Relaxed structures: Cd7S6Se

In Cd7S6Se, every Cd atom was replaced by Zn or Hg. Each began in the structure of Cd7S6Se, and the atoms and the lattice relaxed within its symmetry.

Cd7S6Se (R3m), relaxed in r2SCAN (our DFT code):
{"group": "R3m", "cell": {"a": 4.181, "c": 71.737}, "sites": [["Cd", "3a", 0, 0, 0.144], ["Cd", "3a", 0, 0, 0.2852], ["Cd", "3a", 0, 0, 0.4302], ["Cd", "3a", 0, 0, 0.5714], ["Cd", "3a", 0, 0, 0.7125], ["Cd", "3a", 0, 0, 0.8577], ["Cd", "3a", 0, 0, 0.9989], ["S", "3a", 0, 0, 0.1085], ["S", "3a", 0, 0, 0.2497], ["S", "3a", 0, 0, 0.5359], ["S", "3a", 0, 0, 0.6771], ["S", "3a", 0, 0, 0.8222], ["S", "3a", 0, 0, 0.9634], ["Se", "3a", 0, 0, 0.3933]]}

Cd7S6Se (R3m), relaxed in PBEsol (our DFT code):
{"group": "R3m", "cell": {"a": 4.143, "c": 71.095}, "sites": [["Cd", "3a", 0, 0, 0.144], ["Cd", "3a", 0, 0, 0.2852], ["Cd", "3a", 0, 0, 0.4303], ["Cd", "3a", 0, 0, 0.5714], ["Cd", "3a", 0, 0, 0.7125], ["Cd", "3a", 0, 0, 0.8577], ["Cd", "3a", 0, 0, 0.9989], ["S", "3a", 0, 0, 0.1085], ["S", "3a", 0, 0, 0.2497], ["S", "3a", 0, 0, 0.5359], ["S", "3a", 0, 0, 0.6771], ["S", "3a", 0, 0, 0.8222], ["S", "3a", 0, 0, 0.9634], ["Se", "3a", 0, 0, 0.3933]]}

Cd7S6Se (R3m), relaxed in BEEF-vdW (VASP):
{"group": "R3m", "cell": {"a": 4.25, "c": 72.924}, "sites": [["Cd", "3a", 0, 0, 0.144], ["Cd", "3a", 0, 0, 0.2851], ["Cd", "3a", 0, 0, 0.4303], ["Cd", "3a", 0, 0, 0.5714], ["Cd", "3a", 0, 0, 0.7125], ["Cd", "3a", 0, 0, 0.8577], ["Cd", "3a", 0, 0, 0.9988], ["S", "3a", 0, 0, 0.1085], ["S", "3a", 0, 0, 0.2496], ["S", "3a", 0, 0, 0.536], ["S", "3a", 0, 0, 0.6771], ["S", "3a", 0, 0, 0.8223], ["S", "3a", 0, 0, 0.9633], ["Se", "3a", 0, 0, 0.3933]]}

Cd7S6Se (R3m), relaxed in r2SCAN+D3(BJ) (our DFT code):
{"group": "R3m", "cell": {"a": 4.159, "c": 71.372}, "sites": [["Cd", "3a", 0, 0, 0.0011], ["Cd", "3a", 0, 0, 0.1423], ["Cd", "3a", 0, 0, 0.2875], ["Cd", "3a", 0, 0, 0.4286], ["Cd", "3a", 0, 0, 0.5697], ["Cd", "3a", 0, 0, 0.7148], ["Cd", "3a", 0, 0, 0.856], ["S", "3a", 0, 0, 0.0366], ["S", "3a", 0, 0, 0.1778], ["S", "3a", 0, 0, 0.3229], ["S", "3a", 0, 0, 0.4641], ["S", "3a", 0, 0, 0.7503], ["S", "3a", 0, 0, 0.8915], ["Se", "3a", 0, 0, 0.6067]]}

Zn7S6Se (R3m), relaxed in r2SCAN (our DFT code):
{"group": "R3m", "cell": {"a": 3.838, "c": 65.84}, "sites": [["S", "3a", 0, 0, 0.1085], ["S", "3a", 0, 0, 0.2497], ["S", "3a", 0, 0, 0.536], ["S", "3a", 0, 0, 0.6771], ["S", "3a", 0, 0, 0.8223], ["S", "3a", 0, 0, 0.9634], ["Se", "3a", 0, 0, 0.3931], ["Zn", "3a", 0, 0, 0.144], ["Zn", "3a", 0, 0, 0.2851], ["Zn", "3a", 0, 0, 0.4303], ["Zn", "3a", 0, 0, 0.5714], ["Zn", "3a", 0, 0, 0.7124], ["Zn", "3a", 0, 0, 0.8577], ["Zn", "3a", 0, 0, 0.9989]]}

Zn7S6Se (R3m), relaxed in PBEsol (our DFT code):
{"group": "R3m", "cell": {"a": 3.815, "c": 65.451}, "sites": [["S", "3a", 0, 0, 0.0366], ["S", "3a", 0, 0, 0.1777], ["S", "3a", 0, 0, 0.3229], ["S", "3a", 0, 0, 0.464], ["S", "3a", 0, 0, 0.7503], ["S", "3a", 0, 0, 0.8914], ["Se", "3a", 0, 0, 0.6068], ["Zn", "3a", 0, 0, 0.0012], ["Zn", "3a", 0, 0, 0.1423], ["Zn", "3a", 0, 0, 0.2877], ["Zn", "3a", 0, 0, 0.4286], ["Zn", "3a", 0, 0, 0.5696], ["Zn", "3a", 0, 0, 0.7149], ["Zn", "3a", 0, 0, 0.856]]}

Zn7S6Se (R3m), relaxed in BEEF-vdW (VASP):
{"group": "R3m", "cell": {"a": 3.9, "c": 66.899}, "sites": [["S", "3a", 0, 0, 0.1086], ["S", "3a", 0, 0, 0.2496], ["S", "3a", 0, 0, 0.536], ["S", "3a", 0, 0, 0.677], ["S", "3a", 0, 0, 0.8224], ["S", "3a", 0, 0, 0.9633], ["Se", "3a", 0, 0, 0.3931], ["Zn", "3a", 0, 0, 0.1441], ["Zn", "3a", 0, 0, 0.285], ["Zn", "3a", 0, 0, 0.4304], ["Zn", "3a", 0, 0, 0.5714], ["Zn", "3a", 0, 0, 0.7123], ["Zn", "3a", 0, 0, 0.8578], ["Zn", "3a", 0, 0, 0.9987]]}

Zn7S6Se (R3m), relaxed in r2SCAN+D3(BJ) (our DFT code):
{"group": "R3m", "cell": {"a": 3.819, "c": 65.516}, "sites": [["S", "3a", 0, 0, 0.0366], ["S", "3a", 0, 0, 0.1777], ["S", "3a", 0, 0, 0.3229], ["S", "3a", 0, 0, 0.464], ["S", "3a", 0, 0, 0.7503], ["S", "3a", 0, 0, 0.8915], ["Se", "3a", 0, 0, 0.6068], ["Zn", "3a", 0, 0, 0.0011], ["Zn", "3a", 0, 0, 0.1423], ["Zn", "3a", 0, 0, 0.2876], ["Zn", "3a", 0, 0, 0.4286], ["Zn", "3a", 0, 0, 0.5696], ["Zn", "3a", 0, 0, 0.7149], ["Zn", "3a", 0, 0, 0.856]]}

Hg7S6Se (R3m), relaxed in r2SCAN (our DFT code):
{"group": "R3m", "cell": {"a": 4.216, "c": 72.375}, "sites": [["Hg", "3a", 0, 0, 0.0011], ["Hg", "3a", 0, 0, 0.1423], ["Hg", "3a", 0, 0, 0.2876], ["Hg", "3a", 0, 0, 0.4286], ["Hg", "3a", 0, 0, 0.5697], ["Hg", "3a", 0, 0, 0.7149], ["Hg", "3a", 0, 0, 0.856], ["S", "3a", 0, 0, 0.0366], ["S", "3a", 0, 0, 0.1778], ["S", "3a", 0, 0, 0.3228], ["S", "3a", 0, 0, 0.4641], ["S", "3a", 0, 0, 0.7503], ["S", "3a", 0, 0, 0.8915], ["Se", "3a", 0, 0, 0.6067]]}

Hg7S6Se (R3m), relaxed in PBEsol (our DFT code):
{"group": "R3m", "cell": {"a": 4.179, "c": 71.752}, "sites": [["Hg", "3a", 0, 0, 0.144], ["Hg", "3a", 0, 0, 0.2851], ["Hg", "3a", 0, 0, 0.4303], ["Hg", "3a", 0, 0, 0.5714], ["Hg", "3a", 0, 0, 0.7123], ["Hg", "3a", 0, 0, 0.8577], ["Hg", "3a", 0, 0, 0.9988], ["S", "3a", 0, 0, 0.1085], ["S", "3a", 0, 0, 0.2496], ["S", "3a", 0, 0, 0.5359], ["S", "3a", 0, 0, 0.6771], ["S", "3a", 0, 0, 0.8222], ["S", "3a", 0, 0, 0.9634], ["Se", "3a", 0, 0, 0.3934]]}

Hg7S6Se (R3m), relaxed in BEEF-vdW (VASP):
{"group": "R3m", "cell": {"a": 4.315, "c": 74.064}, "sites": [["Hg", "3a", 0, 0, 0.1441], ["Hg", "3a", 0, 0, 0.2851], ["Hg", "3a", 0, 0, 0.4303], ["Hg", "3a", 0, 0, 0.5714], ["Hg", "3a", 0, 0, 0.7124], ["Hg", "3a", 0, 0, 0.8578], ["Hg", "3a", 0, 0, 0.9988], ["S", "3a", 0, 0, 0.1085], ["S", "3a", 0, 0, 0.2496], ["S", "3a", 0, 0, 0.5359], ["S", "3a", 0, 0, 0.6771], ["S", "3a", 0, 0, 0.8222], ["S", "3a", 0, 0, 0.9634], ["Se", "3a", 0, 0, 0.3933]]}

Hg7S6Se (R3m), held on the lattice of Cd7S6Se, relaxed in r2SCAN (our DFT code):
{"group": "R3m", "cell": {"a": 4.181, "c": 71.74}, "sites": [["Hg", "3a", 0, 0, 0.0012], ["Hg", "3a", 0, 0, 0.1422], ["Hg", "3a", 0, 0, 0.2877], ["Hg", "3a", 0, 0, 0.4286], ["Hg", "3a", 0, 0, 0.5697], ["Hg", "3a", 0, 0, 0.7149], ["Hg", "3a", 0, 0, 0.8559], ["S", "3a", 0, 0, 0.0366], ["S", "3a", 0, 0, 0.1778], ["S", "3a", 0, 0, 0.3229], ["S", "3a", 0, 0, 0.4641], ["S", "3a", 0, 0, 0.7504], ["S", "3a", 0, 0, 0.8915], ["Se", "3a", 0, 0, 0.6066]]}

Hg7S6Se (R3m), held on the lattice of Cd7S6Se, relaxed in PBEsol (our DFT code):
{"group": "R3m", "cell": {"a": 4.143, "c": 71.094}, "sites": [["Hg", "3a", 0, 0, 0.1441], ["Hg", "3a", 0, 0, 0.2851], ["Hg", "3a", 0, 0, 0.4304], ["Hg", "3a", 0, 0, 0.5714], ["Hg", "3a", 0, 0, 0.7123], ["Hg", "3a", 0, 0, 0.8578], ["Hg", "3a", 0, 0, 0.9988], ["S", "3a", 0, 0, 0.1085], ["S", "3a", 0, 0, 0.2496], ["S", "3a", 0, 0, 0.5359], ["S", "3a", 0, 0, 0.6771], ["S", "3a", 0, 0, 0.8222], ["S", "3a", 0, 0, 0.9633], ["Se", "3a", 0, 0, 0.3934]]}

Hg7S6Se (R3m), held on the lattice of Cd7S6Se, relaxed in BEEF-vdW (VASP):
{"group": "R3m", "cell": {"a": 4.25, "c": 72.924}, "sites": [["Hg", "3a", 0, 0, 0.1441], ["Hg", "3a", 0, 0, 0.2851], ["Hg", "3a", 0, 0, 0.4304], ["Hg", "3a", 0, 0, 0.5714], ["Hg", "3a", 0, 0, 0.7123], ["Hg", "3a", 0, 0, 0.8578], ["Hg", "3a", 0, 0, 0.9988], ["S", "3a", 0, 0, 0.1086], ["S", "3a", 0, 0, 0.2496], ["S", "3a", 0, 0, 0.5359], ["S", "3a", 0, 0, 0.677], ["S", "3a", 0, 0, 0.8223], ["S", "3a", 0, 0, 0.9633], ["Se", "3a", 0, 0, 0.3934]]}
